Relaxed structures from a DFT study of vanadium (V, which isn't a vacancy) on Zr's site in ZrO2 (Pca21)

They can include metastable forms and reference structures, such as a clean host or a free molecule. Learned potentials proposed many of the starting structures, and made any amorphous part.

A periodic cell (O64VZr31, charge +1), relaxed in r2SCAN:
96
Lattice="10.5722 0 0 5.2861 -10.1442 0 5.2861 0 -10.1948" pbc="T T T"
Zr 16.008 -8.946 -10.179
Zr 13.384 -6.243 -10.173
V 10.868 -8.86 -10.057
Zr 18.595 -6.275 -10.128
Zr 8.087 -1.212 -10.148
O 20.128 -9.871 -9.111
O 14.709 -9.978 -8.908
O 12.014 -5.254 -8.885
O 17.295 -5.242 -8.902
O 9.371 -4.885 -8.903
O 14.65 -4.872 -8.899
O 6.794 -0.155 -8.879
O 12.076 -0.138 -8.893
O 11.296 -7.956 -8.5
O 16.594 -7.902 -8.396
O 13.944 -7.264 -8.371
O 6.036 -2.85 -8.397
O 11.328 -2.848 -8.431
O 8.683 -2.199 -8.375
O 13.963 -2.134 -8.373
O 8.662 -7.237 -8.346
Zr 5.168 -1.146 -7.702
Zr 13.118 -8.967 -7.631
Zr 18.348 -8.908 -7.63
Zr 10.42 -6.212 -7.617
Zr 15.696 -6.239 -7.619
Zr 7.779 -3.87 -7.629
Zr 13.07 -3.845 -7.635
Zr 10.463 -1.187 -7.632
O 14.451 -9.959 -6.371
O 9.164 -9.946 -6.442
O 6.498 -5.24 -6.357
O 9.152 -4.893 -6.364
O 14.419 -4.88 -6.35
O 6.516 -0.17 -6.37
O 11.783 -5.22 -6.345
O 11.8 -0.167 -6.332
O 12.479 -7.916 -5.884
O 4.581 -2.167 -5.856
O 9.865 -2.197 -5.855
O 7.211 -7.937 -5.835
O 9.855 -7.274 -5.846
O 15.139 -7.269 -5.819
O 7.22 -2.874 -5.833
O 12.495 -2.841 -5.846
Zr 10.73 -8.966 -5.104
Zr 16.019 -8.959 -5.073
Zr 8.091 -6.254 -5.094
Zr 13.366 -6.252 -5.088
Zr 10.736 -3.856 -5.059
Zr 5.435 -3.849 -5.104
Zr 8.098 -1.183 -5.102
Zr 13.387 -1.161 -5.105
O 9.346 -9.953 -3.835
O 14.642 -9.963 -3.849
O 6.701 -5.264 -3.813
O 12.014 -5.253 -3.797
O 9.358 -4.912 -3.82
O 14.65 -4.881 -3.811
O 6.704 -0.202 -3.821
O 12.005 -0.2 -3.737
O 6.002 -7.937 -3.278
O 11.271 -7.939 -3.313
O 8.617 -7.274 -3.265
O 13.948 -7.276 -3.268
O 6.002 -2.881 -3.284
O 11.289 -2.887 -3.253
O 3.358 -2.224 -3.325
O 8.67 -2.24 -3.335
Zr 13.03 -8.972 -2.565
Zr 5.14 -6.241 -2.608
Zr 7.773 -3.891 -2.565
Zr 5.092 -1.197 -2.558
Zr 7.733 -8.937 -2.496
Zr 10.408 -6.262 -2.549
Zr 13.055 -3.89 -2.532
Zr 10.37 -1.161 -2.51
O 8.918 -0.022 -1.418
O 9.046 -10.027 -1.265
O 9.128 -4.897 -1.264
O 6.478 -5.323 -1.25
O 11.764 -5.254 -1.248
O 3.849 -5.066 -1.247
O 6.378 -0.173 -1.247
O 0.993 -0.003 -1.125
O 9.843 -7.288 -0.752
O 7.202 -2.902 -0.763
O 1.91 -2.848 -0.757
O 4.531 -2.279 -0.775
O 12.529 -7.947 -0.738
O 9.842 -2.227 -0.734
O 7.236 -7.989 -0.616
O 4.665 -7.629 -0.633
Zr 5.448 -3.91 -0.005
Zr 10.717 -3.881 -0.005
Zr 8.051 -1.213 -0.021

A periodic cell (O64VZr31, charge -1, atomic moments summing to 1.9 μB), relaxed in r2SCAN:
96
Lattice="10.5722 0 0 5.2861 -10.1442 0 5.2861 0 -10.1948" pbc="T T T"
Zr 18.704 -6.302 -10.185
Zr 10.733 -3.874 -10.19
Zr 16.024 -3.9 -10.192
V 10.811 -8.952 -10.129
O 19.932 -9.913 -8.953
O 14.625 -9.955 -8.925
O 17.294 -5.264 -8.913
O 12.011 -5.245 -8.907
O 9.373 -4.885 -8.902
O 14.648 -4.88 -8.906
O 6.687 -0.185 -8.914
O 11.987 -0.192 -8.924
O 16.568 -7.958 -8.377
O 11.294 -7.942 -8.441
O 13.931 -7.264 -8.375
O 5.998 -2.878 -8.372
O 11.285 -2.876 -8.362
O 8.633 -2.19 -8.373
O 13.927 -2.172 -8.365
O 8.63 -7.241 -8.33
Zr 13.033 -8.958 -7.669
Zr 18.355 -8.97 -7.673
Zr 10.425 -6.269 -7.651
Zr 15.702 -6.257 -7.653
Zr 10.403 -1.178 -7.658
Zr 5.121 -1.15 -7.686
Zr 7.767 -3.892 -7.646
Zr 13.061 -3.879 -7.643
O 9.149 -9.958 -6.379
O 14.43 -9.958 -6.382
O 6.494 -5.258 -6.36
O 11.787 -5.251 -6.363
O 9.141 -4.886 -6.356
O 14.429 -4.887 -6.356
O 6.501 -0.183 -6.369
O 11.798 -0.194 -6.373
O 12.497 -7.939 -5.851
O 7.228 -7.955 -5.835
O 9.873 -7.264 -5.819
O 15.147 -7.271 -5.835
O 7.225 -2.885 -5.815
O 12.512 -2.882 -5.813
O 4.581 -2.191 -5.824
O 9.869 -2.191 -5.834
Zr 10.737 -8.962 -5.094
Zr 16.029 -8.965 -5.117
Zr 8.089 -6.261 -5.092
Zr 13.386 -6.259 -5.094
Zr 5.446 -3.888 -5.085
Zr 10.734 -3.883 -5.089
Zr 8.099 -1.185 -5.102
Zr 13.389 -1.185 -5.099
O 9.363 -9.967 -3.824
O 14.657 -9.96 -3.836
O 12.009 -5.259 -3.818
O 6.733 -5.25 -3.808
O 9.371 -4.892 -3.81
O 14.66 -4.906 -3.796
O 6.727 -0.184 -3.82
O 12.004 -0.191 -3.808
O 11.283 -7.953 -3.279
O 5.999 -7.941 -3.322
O 8.64 -7.269 -3.272
O 13.923 -7.275 -3.278
O 6 -2.873 -3.271
O 11.285 -2.88 -3.264
O 3.358 -2.203 -3.277
O 8.649 -2.195 -3.284
Zr 5.121 -1.183 -2.55
Zr 13.073 -8.973 -2.54
Zr 7.729 -8.95 -2.523
Zr 5.13 -6.305 -2.493
Zr 10.411 -6.263 -2.547
Zr 7.775 -3.88 -2.543
Zr 13.055 -3.899 -2.543
Zr 10.42 -1.156 -2.521
O 9.133 -9.961 -1.275
O 14.402 -10.003 -1.308
O 11.787 -5.266 -1.267
O 6.492 -5.239 -1.26
O 3.856 -4.907 -1.25
O 9.134 -4.898 -1.262
O 6.484 -0.184 -1.272
O 1.201 -0.154 -1.232
O 7.181 -7.93 -0.751
O 12.489 -7.963 -0.721
O 4.576 -7.331 -0.7
O 9.847 -7.272 -0.729
O 1.932 -2.879 -0.731
O 7.216 -2.867 -0.723
O 4.563 -2.191 -0.728
O 9.861 -2.213 -0.723
Zr 10.724 -8.963 -0.009
Zr 8.064 -6.272 -0.001
Zr 2.774 -1.166 -0.007
Zr 8.113 -1.158 -0.01

A periodic cell (O64VZr31, charge -3), relaxed in r2SCAN:
96
Lattice="10.5722 0 0 5.2861 -10.1442 0 5.2861 0 -10.1948" pbc="T T T"
Zr 13.243 -6.403 -10.073
V 11.035 -8.44 -9.756
O 14.627 -9.934 -8.974
O 19.928 -9.848 -9.003
O 11.985 -0.17 -8.972
O 6.683 -0.073 -9
O 17.284 -5.25 -8.911
O 12.003 -5.169 -8.853
O 14.649 -4.857 -8.889
O 9.342 -4.835 -8.94
O 16.54 -7.953 -8.363
O 6.006 -2.831 -8.388
O 11.296 -2.84 -8.379
O 8.621 -2.148 -8.367
O 13.939 -2.128 -8.369
O 8.611 -7.196 -8.328
O 13.872 -7.162 -8.19
Zr 5.142 -1.067 -7.765
Zr 18.375 -8.956 -7.729
O 11.088 -8.181 -7.72
Zr 7.772 -3.866 -7.668
Zr 10.404 -1.152 -7.701
Zr 13.007 -8.939 -7.639
Zr 10.447 -6.263 -7.648
Zr 15.714 -6.227 -7.639
Zr 13.093 -3.846 -7.64
O 14.486 -9.954 -6.42
O 9.181 -9.934 -6.421
O 6.513 -5.245 -6.357
O 9.164 -4.875 -6.386
O 6.567 -0.267 -6.387
O 11.841 -0.195 -6.45
O 11.833 -5.271 -6.338
O 14.461 -4.845 -6.344
O 7.259 -7.961 -5.852
O 4.6 -2.175 -5.855
O 9.893 -2.192 -5.855
O 15.194 -7.223 -5.792
O 7.249 -2.909 -5.807
O 12.518 -2.884 -5.812
O 9.885 -7.175 -5.662
O 12.611 -8.026 -5.618
Zr 16.041 -8.973 -5.177
Zr 10.765 -8.93 -5.17
Zr 13.415 -1.175 -5.159
Zr 8.091 -6.257 -5.087
Zr 13.411 -6.24 -5.072
Zr 5.454 -3.862 -5.085
Zr 10.742 -3.896 -5.087
Zr 8.122 -1.187 -5.129
O 9.353 -9.955 -3.884
O 14.645 -9.947 -3.893
O 11.98 -0.189 -3.932
O 6.729 -5.252 -3.788
O 12.006 -5.261 -3.8
O 9.363 -4.896 -3.815
O 14.668 -4.901 -3.8
O 6.708 -0.203 -3.847
O 5.974 -7.969 -3.357
O 5.986 -2.875 -3.263
O 11.274 -2.895 -3.262
O 3.349 -2.196 -3.314
O 8.645 -2.234 -3.331
O 11.224 -7.988 -3.218
O 8.589 -7.258 -3.226
O 13.91 -7.231 -3.212
Zr 7.695 -9.017 -2.596
Zr 13.051 -8.965 -2.582
Zr 5.118 -1.16 -2.59
Zr 5.14 -6.318 -2.489
Zr 10.356 -6.281 -2.52
Zr 7.787 -3.897 -2.518
Zr 13.048 -3.883 -2.54
Zr 10.406 -1.147 -2.542
O 14.312 -10.1 -1.431
O 1.367 -0.383 -1.429
O 9.162 -9.917 -1.316
O 11.778 -5.295 -1.264
O 3.856 -4.89 -1.277
O 9.133 -4.887 -1.26
O 6.463 -0.181 -1.303
O 6.477 -5.251 -1.224
O 7.099 -7.981 -0.861
O 4.555 -2.174 -0.753
O 12.501 -7.963 -0.713
O 4.577 -7.289 -0.692
O 1.963 -2.947 -0.687
O 7.216 -2.849 -0.731
O 9.874 -2.212 -0.73
O 9.8 -7.261 -0.648
Zr 2.759 -1.138 -0.061
Zr 10.726 -8.961 -0.042
Zr 13.416 -6.269 -0.011
Zr 5.445 -3.86 -0.005
Zr 10.722 -3.912 -0.012
Zr 8.123 -1.129 -0.041

A periodic cell (O64VZr31, charge -3, atomic moments summing to 2 μB), relaxed in r2SCAN:
96
Lattice="10.5722 0 0 5.2861 -10.1442 0 5.2861 0 -10.1948" pbc="T T T"
V 10.929 -8.875 -10
O 19.904 -9.941 -8.957
O 14.619 -9.951 -8.944
O 11.986 -5.28 -8.9
O 17.286 -5.266 -8.904
O 9.352 -4.867 -8.915
O 14.64 -4.88 -8.922
O 6.712 -0.211 -8.88
O 11.978 -0.193 -8.931
O 16.561 -7.961 -8.37
O 13.927 -7.259 -8.385
O 5.988 -2.886 -8.371
O 11.282 -2.882 -8.383
O 8.63 -2.188 -8.381
O 13.921 -2.183 -8.357
O 8.617 -7.226 -8.322
O 11.269 -7.953 -8.18
Zr 18.366 -8.977 -7.694
Zr 13.029 -8.947 -7.651
Zr 15.703 -6.249 -7.661
Zr 7.756 -3.877 -7.651
Zr 13.052 -3.885 -7.651
Zr 10.4 -1.175 -7.679
Zr 5.115 -1.135 -7.706
Zr 10.402 -6.242 -7.625
O 14.449 -9.957 -6.398
O 9.17 -9.941 -6.384
O 6.503 -5.279 -6.351
O 9.142 -4.877 -6.357
O 14.434 -4.889 -6.369
O 6.509 -0.195 -6.353
O 11.821 -0.221 -6.387
O 11.795 -5.262 -6.341
O 9.867 -2.198 -5.864
O 7.239 -7.966 -5.844
O 12.542 -7.975 -5.756
O 15.154 -7.268 -5.845
O 9.876 -7.239 -5.763
O 7.224 -2.887 -5.823
O 12.509 -2.89 -5.82
O 4.58 -2.185 -5.826
Zr 10.744 -8.955 -5.098
Zr 16.043 -8.97 -5.14
Zr 8.082 -6.264 -5.083
Zr 13.394 -6.252 -5.086
Zr 5.449 -3.889 -5.09
Zr 10.738 -3.866 -5.08
Zr 8.101 -1.177 -5.119
Zr 13.39 -1.18 -5.111
O 14.65 -9.947 -3.869
O 9.347 -9.959 -3.835
O 6.727 -5.253 -3.8
O 12.005 -5.264 -3.807
O 9.366 -4.893 -3.818
O 14.651 -4.904 -3.811
O 6.712 -0.21 -3.81
O 11.991 -0.178 -3.844
O 11.263 -7.968 -3.261
O 5.994 -7.944 -3.332
O 8.627 -7.261 -3.254
O 13.912 -7.264 -3.262
O 5.988 -2.882 -3.279
O 11.274 -2.88 -3.264
O 3.34 -2.188 -3.282
O 8.651 -2.217 -3.337
Zr 10.413 -6.257 -2.551
Zr 7.77 -3.868 -2.558
Zr 5.113 -1.179 -2.554
Zr 7.716 -8.961 -2.523
Zr 13.057 -8.979 -2.546
Zr 5.116 -6.313 -2.479
Zr 13.051 -3.889 -2.538
Zr 10.412 -1.137 -2.522
O 14.306 -10.106 -1.393
O 9.149 -9.934 -1.282
O 11.811 -5.301 -1.254
O 6.503 -5.234 -1.26
O 3.868 -4.875 -1.262
O 9.147 -4.883 -1.28
O 1.254 -0.242 -1.294
O 6.45 -0.186 -1.26
O 7.247 -7.915 -0.756
O 12.505 -7.981 -0.715
O 4.571 -7.26 -0.718
O 9.88 -7.244 -0.721
O 1.942 -2.906 -0.717
O 7.211 -2.865 -0.743
O 4.557 -2.189 -0.736
O 9.861 -2.228 -0.73
Zr 10.722 -8.952 -0.014
Zr 13.429 -6.298 -0.004
Zr 8.079 -6.249 -0.02
Zr 5.445 -3.872 -0.008
Zr 10.753 -3.896 -0.005
Zr 8.103 -1.156 -0.015
Zr 2.764 -1.149 -0.027

A periodic cell (O64VZr31, charge -2, atomic moments summing to 2.7 μB), relaxed in r2SCAN:
96
Lattice="10.5722 0 0 5.2861 -10.1442 0 5.2861 0 -10.1948" pbc="T T T"
V 10.917 -8.87 -10.004
O 14.623 -9.956 -8.938
O 19.901 -9.941 -8.949
O 11.998 -5.26 -8.909
O 17.284 -5.27 -8.914
O 9.356 -4.869 -8.913
O 14.641 -4.878 -8.911
O 6.712 -0.208 -8.888
O 11.974 -0.198 -8.935
O 16.564 -7.967 -8.37
O 13.927 -7.26 -8.382
O 5.99 -2.884 -8.37
O 11.285 -2.883 -8.371
O 8.635 -2.192 -8.37
O 13.922 -2.189 -8.358
O 8.617 -7.224 -8.325
O 11.272 -7.946 -8.188
Zr 13.03 -8.952 -7.652
Zr 18.369 -8.976 -7.701
Zr 15.703 -6.26 -7.663
Zr 7.757 -3.888 -7.658
Zr 10.398 -1.18 -7.677
Zr 5.117 -1.134 -7.706
Zr 10.404 -6.245 -7.627
Zr 13.058 -3.887 -7.648
O 14.444 -9.962 -6.393
O 9.159 -9.946 -6.381
O 6.491 -5.261 -6.363
O 11.791 -5.251 -6.351
O 9.134 -4.877 -6.353
O 14.433 -4.884 -6.362
O 6.506 -0.197 -6.359
O 11.808 -0.2 -6.399
O 7.238 -7.963 -5.84
O 12.539 -7.973 -5.761
O 15.155 -7.265 -5.842
O 9.876 -7.238 -5.766
O 7.224 -2.887 -5.821
O 12.513 -2.884 -5.814
O 4.582 -2.187 -5.826
O 9.875 -2.19 -5.845
Zr 10.743 -8.955 -5.103
Zr 16.035 -8.97 -5.138
Zr 8.081 -6.268 -5.086
Zr 13.394 -6.258 -5.084
Zr 5.447 -3.885 -5.09
Zr 10.731 -3.874 -5.08
Zr 8.1 -1.185 -5.111
Zr 13.392 -1.179 -5.114
O 14.655 -9.951 -3.861
O 11.993 -0.183 -3.851
O 9.356 -9.962 -3.832
O 12.009 -5.258 -3.816
O 6.736 -5.241 -3.813
O 9.372 -4.896 -3.813
O 14.657 -4.901 -3.804
O 6.719 -0.198 -3.818
O 11.265 -7.968 -3.261
O 5.996 -7.942 -3.334
O 8.629 -7.264 -3.258
O 13.913 -7.263 -3.266
O 5.99 -2.873 -3.273
O 11.28 -2.882 -3.261
O 3.346 -2.195 -3.283
O 8.651 -2.219 -3.326
Zr 7.775 -3.877 -2.552
Zr 5.115 -1.175 -2.555
Zr 7.718 -8.964 -2.527
Zr 13.065 -8.979 -2.545
Zr 5.12 -6.317 -2.478
Zr 10.411 -6.267 -2.55
Zr 13.052 -3.891 -2.542
Zr 10.413 -1.143 -2.516
O 14.31 -10.102 -1.384
O 9.143 -9.941 -1.281
O 11.796 -5.273 -1.276
O 6.499 -5.233 -1.266
O 3.859 -4.872 -1.261
O 9.142 -4.888 -1.273
O 1.26 -0.243 -1.304
O 6.449 -0.18 -1.272
O 7.243 -7.917 -0.762
O 12.502 -7.976 -0.715
O 4.568 -7.258 -0.72
O 9.879 -7.244 -0.716
O 1.946 -2.906 -0.709
O 7.211 -2.868 -0.735
O 4.56 -2.185 -0.73
O 9.865 -2.228 -0.722
Zr 10.718 -8.957 -0.015
Zr 8.074 -6.26 -0.016
Zr 13.43 -6.303 -0.006
Zr 5.441 -3.876 -0.009
Zr 10.746 -3.902 -0.004
Zr 2.762 -1.151 -0.026
Zr 8.105 -1.159 -0.014

A periodic cell (O64VZr31, atomic moments summing to 0.9 μB), relaxed in r2SCAN:
96
Lattice="10.5722 0 0 5.2861 -10.1442 0 5.2861 0 -10.1948" pbc="T T T"
Zr 13.388 -6.235 -10.168
Zr 8.052 -1.177 -10.184
V 10.916 -8.802 -10.101
Zr 18.629 -6.286 -10.14
O 19.991 -9.893 -9.03
O 14.656 -9.96 -8.924
O 12.02 -5.242 -8.892
O 17.301 -5.245 -8.904
O 9.373 -4.882 -8.904
O 14.659 -4.879 -8.901
O 12.013 -0.172 -8.92
O 6.732 -0.12 -8.921
O 11.295 -7.935 -8.387
O 16.59 -7.932 -8.391
O 13.948 -7.255 -8.356
O 11.3 -2.864 -8.4
O 6.023 -2.84 -8.401
O 8.646 -2.178 -8.381
O 13.94 -2.159 -8.37
O 8.633 -7.222 -8.321
Zr 18.375 -8.958 -7.682
Zr 10.429 -1.177 -7.658
Zr 5.132 -1.117 -7.723
Zr 13.077 -8.951 -7.642
Zr 15.71 -6.255 -7.627
Zr 10.421 -6.237 -7.622
Zr 7.777 -3.868 -7.635
Zr 13.065 -3.859 -7.632
O 14.454 -9.952 -6.385
O 9.164 -9.945 -6.407
O 6.497 -5.243 -6.357
O 9.14 -4.886 -6.355
O 14.423 -4.886 -6.354
O 6.515 -0.181 -6.385
O 11.81 -0.187 -6.369
O 11.785 -5.24 -6.344
O 4.576 -2.176 -5.857
O 9.867 -2.197 -5.859
O 7.229 -7.954 -5.838
O 12.508 -7.944 -5.828
O 9.872 -7.26 -5.808
O 15.155 -7.264 -5.81
O 7.22 -2.878 -5.825
O 12.5 -2.868 -5.825
Zr 10.737 -8.97 -5.104
Zr 16.036 -8.968 -5.106
Zr 8.09 -6.268 -5.094
Zr 13.376 -6.254 -5.084
Zr 5.437 -3.855 -5.108
Zr 10.728 -3.868 -5.069
Zr 8.104 -1.18 -5.114
Zr 13.39 -1.177 -5.115
O 14.65 -9.961 -3.858
O 9.349 -9.96 -3.829
O 6.707 -5.265 -3.808
O 12.013 -5.26 -3.8
O 9.361 -4.911 -3.812
O 14.656 -4.889 -3.812
O 6.71 -0.204 -3.831
O 12.004 -0.2 -3.791
O 11.267 -7.954 -3.288
O 6.001 -7.946 -3.282
O 5.995 -2.887 -3.278
O 11.284 -2.888 -3.255
O 3.354 -2.218 -3.309
O 8.659 -2.232 -3.334
O 8.615 -7.273 -3.249
O 13.942 -7.268 -3.244
Zr 13.04 -8.981 -2.564
Zr 5.145 -6.252 -2.589
Zr 7.776 -3.882 -2.557
Zr 5.103 -1.198 -2.555
Zr 7.736 -8.97 -2.527
Zr 10.406 -6.266 -2.546
Zr 13.053 -3.896 -2.535
Zr 10.39 -1.154 -2.514
O 14.257 -10.13 -1.405
O 9.084 -9.997 -1.272
O 3.855 -5.026 -1.252
O 9.131 -4.893 -1.261
O 6.411 -0.172 -1.267
O 6.483 -5.315 -1.245
O 11.772 -5.263 -1.249
O 1.1 -0.08 -1.198
O 1.926 -2.867 -0.75
O 7.202 -2.891 -0.754
O 4.537 -2.245 -0.757
O 12.521 -7.956 -0.727
O 9.847 -7.275 -0.732
O 9.846 -2.228 -0.736
O 7.238 -7.989 -0.629
O 4.644 -7.528 -0.603
Zr 10.717 -8.957 0.001
Zr 5.449 -3.895 0
Zr 10.729 -3.881 0
Zr 8.079 -1.178 -0.017

A periodic cell (O128VZr63, charge +1), relaxed in r2SCAN:
192
Lattice="0 10.1442 10.1948 0 10.1442 -10.1948 -10.5722 10.1442 0" pbc="T T T"
O -1.021 10.415 -9.118
O -3.857 15.025 -8.914
O -6.501 15.393 -8.91
O -9.076 20.125 -8.879
O -7.199 18.084 -8.371
O -1.924 13.044 -8.347
Zr -0.12 8.988 -7.71
Zr -2.811 11.361 -7.642
Zr -5.459 14.031 -7.632
Zr -8.087 16.384 -7.645
O -1.406 10.335 -6.456
O -4.068 15.026 -6.367
O -6.718 15.392 -6.358
O -9.343 20.104 -6.369
O -0.696 7.967 -5.854
O -0.714 13.006 -5.854
O -8.665 22.504 -5.879
O -3.361 12.327 -5.832
O -6.001 13.02 -5.809
O -8.637 17.4 -5.828
O -3.359 17.407 -5.839
O -5.994 18.088 -5.819
Zr -2.47 8.964 -5.135
Zr -5.137 11.312 -5.087
Zr -7.772 14.018 -5.092
Zr -2.484 14.022 -5.102
Zr -10.419 16.424 -5.116
Zr -5.126 16.392 -5.094
Zr -7.768 19.091 -5.097
Zr -10.405 21.464 -5.112
O -1.224 10.318 -3.86
O -1.208 5.262 -3.815
O -3.863 9.939 -3.827
O -6.509 10.333 -3.797
O -9.162 15.017 -3.813
O -3.858 15.017 -3.82
O -6.509 15.386 -3.814
O -1.217 15.373 -3.825
O -9.151 20.09 -3.82
O -3.864 20.079 -3.822
O -6.509 20.462 -3.813
O -9.146 25.166 -3.814
O -1.935 7.93 -3.309
O -4.582 12.325 -3.272
O -1.933 13.002 -3.29
O -9.861 17.392 -3.276
O -4.581 17.393 -3.278
O -7.23 18.078 -3.278
O -1.914 18.055 -3.334
O -9.866 22.469 -3.294
O -7.231 23.157 -3.286
O -7.244 13.017 -3.243
Zr -0.14 3.896 -2.615
Zr -0.175 8.944 -2.572
Zr -2.813 11.315 -2.563
Zr -0.163 14.016 -2.553
Zr -8.088 16.392 -2.551
Zr -2.802 16.391 -2.564
Zr -2.794 6.243 -2.534
Zr -5.457 8.946 -2.547
Zr -8.12 11.344 -2.496
Zr -5.451 14.02 -2.55
Zr -5.457 19.094 -2.548
Zr -8.096 21.46 -2.549
O -1.63 20.278 -1.416
O -1.422 5.076 -1.253
O -4.088 9.95 -1.268
O -6.771 10.287 -1.252
O -1.437 10.3 -1.291
O -9.372 14.961 -1.251
O -4.079 15.015 -1.267
O -6.716 15.389 -1.265
O -1.437 15.382 -1.274
O -9.38 20.076 -1.265
O -4.164 20.118 -1.26
O -6.759 20.456 -1.258
O -9.36 25.177 -1.268
O -0.736 7.882 -0.774
O -3.371 17.41 -0.761
O -8.664 27.608 -0.771
O -3.34 7.23 -0.72
O -5.99 7.944 -0.716
O -3.352 12.325 -0.73
O -6.014 12.997 -0.733
O -0.716 13.011 -0.73
O -8.643 17.369 -0.724
O -6.019 18.075 -0.731
O -0.729 18.052 -0.731
O -8.649 22.476 -0.734
O -3.326 22.473 -0.727
O -6 23.162 -0.738
O -0.616 2.509 -0.627
O -8.625 12.287 -0.604
Zr -5.139 6.25 -0.008
Zr -7.768 8.942 0.043
Zr -2.482 8.944 -0.012
Zr -5.119 11.321 0.004
Zr -7.749 14.036 0.022
Zr -2.489 14.026 -0.002
Zr -10.407 16.383 0.002
Zr -5.125 16.393 -0.011
Zr -7.776 19.082 0.004
Zr -2.509 19.09 -0.03
Zr -10.411 21.464 -0.006
Zr -5.148 21.468 0
Zr -7.772 24.167 -0.006
Zr -10.415 26.534 -0.013
Zr -2.548 3.863 0.053
V -10.274 11.421 0.134
O -1.212 5.249 1.283
O -3.839 9.95 1.278
O -6.461 10.32 1.299
O -1.21 10.316 1.259
O -9.147 15.013 1.3
O -3.847 15.046 1.285
O -6.495 15.398 1.285
O -1.212 15.418 1.283
O -9.135 20.098 1.293
O -3.807 20.141 1.28
O -6.483 20.459 1.288
O -9.142 25.168 1.281
O -9.858 12.316 1.698
O -4.567 7.253 1.817
O -1.922 7.946 1.807
O -4.567 12.343 1.812
O -7.215 13.029 1.838
O -1.926 13.027 1.824
O -9.855 17.404 1.802
O -4.547 17.434 1.793
O -7.21 18.087 1.831
O -1.908 18.159 1.827
O -9.862 22.473 1.826
O -4.566 22.507 1.808
O -7.215 23.154 1.819
O -9.831 27.568 1.797
Zr -0.154 8.959 2.541
Zr -2.796 11.326 2.54
Zr -0.157 14.029 2.548
Zr -2.789 16.426 2.543
Zr -0.166 3.919 2.569
Zr -2.802 6.269 2.553
Zr -5.418 8.944 2.557
Zr -8.026 11.314 2.564
Zr -5.432 14.037 2.559
Zr -8.088 16.408 2.564
Zr -5.438 19.099 2.557
Zr -8.087 21.467 2.556
O -1.422 5.245 3.821
O -4.06 9.963 3.825
O -6.702 10.319 3.838
O -1.416 10.332 3.805
O -9.367 15.045 3.841
O -4.065 15.041 3.833
O -6.712 15.401 3.834
O -1.428 15.404 3.831
O -4.066 20.107 3.825
O -6.712 20.471 3.841
O -9.357 25.176 3.831
O -9.355 20.093 3.86
O -0.716 7.942 4.335
O -3.351 12.336 4.373
O -6.002 13.012 4.365
O -0.704 13.028 4.385
O -8.637 17.413 4.379
O -3.355 17.418 4.357
O -5.993 18.098 4.377
O -8.636 22.473 4.372
Zr -2.47 8.961 5.083
Zr -5.123 11.321 5.102
Zr -7.77 14.034 5.094
Zr -2.483 14.029 5.097
Zr -10.416 16.422 5.122
Zr -5.12 16.403 5.107
Zr -7.771 19.11 5.121
Zr -10.411 21.47 5.101
O -1.212 10.327 6.339
O -3.846 15.027 6.388
O -6.501 15.392 6.376
O -9.143 20.084 6.466
O -4.59 12.336 6.907
O -1.91 13.018 6.943
O -9.87 17.407 6.923
O -4.566 17.387 6.941
O -7.201 18.077 6.909
O -9.851 22.489 6.916
Zr -2.82 11.31 7.629
Zr -5.456 14.026 7.639
Zr -8.105 16.401 7.634
Zr -0.209 8.976 7.684
O -4.089 15.019 8.935
O -6.731 15.402 8.928
O -9.564 20.283 9.068
